Relaxed structures: ZrMo2

In strained ZrMo2, one Zr atom in 8 was replaced by Ti, Nb or Hf. All runs used one cell of 24 atoms, in which the atoms and the lattice normal to the strained plane relaxed.

ZrMo2 (I41/amd), under -0.8% of biaxial strain in the (001) plane, relaxed in r2SCAN:
{"group": "I4_1/amd", "origin": 2, "cell": {"a": 5.282, "c": 7.741}, "sites": [["Mo", "8d", 0, 0, 0.5], ["Zr", "4a", 0, 0.25, 0.875]]}

Ti substituting for Zr in ZrMo2 (I41/amd), under -0.8% of biaxial strain in the (001) plane, 1 in 8, relaxed in PBEsol:
{"group": "I-42m", "cell": {"a": 7.47, "c": 15.103}, "sites": [["Mo", "8i", 0.1241, 0.1241, 0.3132], ["Mo", "8i", 0.1255, 0.1255, 0.8129], ["Mo", "16j", 0.1238, 0.3732, 0.4381], ["Ti", "2b", 0, 0, 0.5], ["Zr", "2a", 0, 0, 0], ["Zr", "4d", 0, 0.5, 0.25], ["Zr", "8i", 0.2486, 0.2486, 0.6243]]}

Ti substituting for Zr in ZrMo2 (I41/amd), under -0.8% of biaxial strain in the (001) plane, 1 in 8, relaxed in r2SCAN:
{"group": "I-42m", "cell": {"a": 7.47, "c": 15.372}, "sites": [["Mo", "8i", 0.1241, 0.1241, 0.3131], ["Mo", "8i", 0.1255, 0.1255, 0.813], ["Mo", "16j", 0.1237, 0.373, 0.4381], ["Ti", "2b", 0, 0, 0.5], ["Zr", "2a", 0, 0, 0], ["Zr", "4d", 0, 0.5, 0.25], ["Zr", "8i", 0.2486, 0.2486, 0.6243]]}

Nb substituting for Zr in ZrMo2 (I41/amd), under -0.8% of biaxial strain in the (001) plane, 1 in 8, relaxed in PBEsol:
{"group": "I-42m", "cell": {"a": 7.47, "c": 15.137}, "sites": [["Mo", "8i", 0.1242, 0.1242, 0.3132], ["Mo", "8i", 0.1256, 0.1256, 0.8128], ["Mo", "16j", 0.124, 0.3735, 0.438], ["Nb", "2b", 0, 0, 0.5], ["Zr", "2a", 0, 0, 0], ["Zr", "4d", 0, 0.5, 0.25], ["Zr", "8i", 0.2494, 0.2494, 0.6246]]}

Nb substituting for Zr in ZrMo2 (I41/amd), under -0.8% of biaxial strain in the (001) plane, 1 in 8, relaxed in r2SCAN:
{"group": "I-42m", "cell": {"a": 7.47, "c": 15.401}, "sites": [["Mo", "8i", 0.1243, 0.1243, 0.3131], ["Mo", "8i", 0.1256, 0.1256, 0.8128], ["Mo", "16j", 0.1238, 0.3733, 0.438], ["Nb", "2b", 0, 0, 0.5], ["Zr", "2a", 0, 0, 0], ["Zr", "4d", 0, 0.5, 0.25], ["Zr", "8i", 0.2495, 0.2495, 0.6246]]}

Hf substituting for Zr in ZrMo2 (I41/amd), under -0.8% of biaxial strain in the (001) plane, 1 in 8, relaxed in PBEsol:
{"group": "I-42m", "cell": {"a": 7.47, "c": 15.187}, "sites": [["Hf", "2b", 0, 0, 0.5], ["Mo", "8i", 0.1246, 0.1246, 0.3127], ["Mo", "8i", 0.1252, 0.1252, 0.8126], ["Mo", "16j", 0.1246, 0.3745, 0.4377], ["Zr", "2a", 0, 0, 0], ["Zr", "4d", 0, 0.5, 0.25], ["Zr", "8i", 0.2498, 0.2498, 0.625]]}

Hf substituting for Zr in ZrMo2 (I41/amd), under -0.8% of biaxial strain in the (001) plane, 1 in 8, relaxed in r2SCAN:
{"group": "I-42m", "cell": {"a": 7.47, "c": 15.455}, "sites": [["Hf", "2b", 0, 0, 0.5], ["Mo", "8i", 0.1246, 0.1246, 0.3127], ["Mo", "8i", 0.1252, 0.1252, 0.8127], ["Mo", "16j", 0.1246, 0.3744, 0.4377], ["Zr", "2a", 0, 0, 0], ["Zr", "4d", 0, 0.5, 0.25], ["Zr", "8i", 0.2498, 0.2498, 0.6249]]}
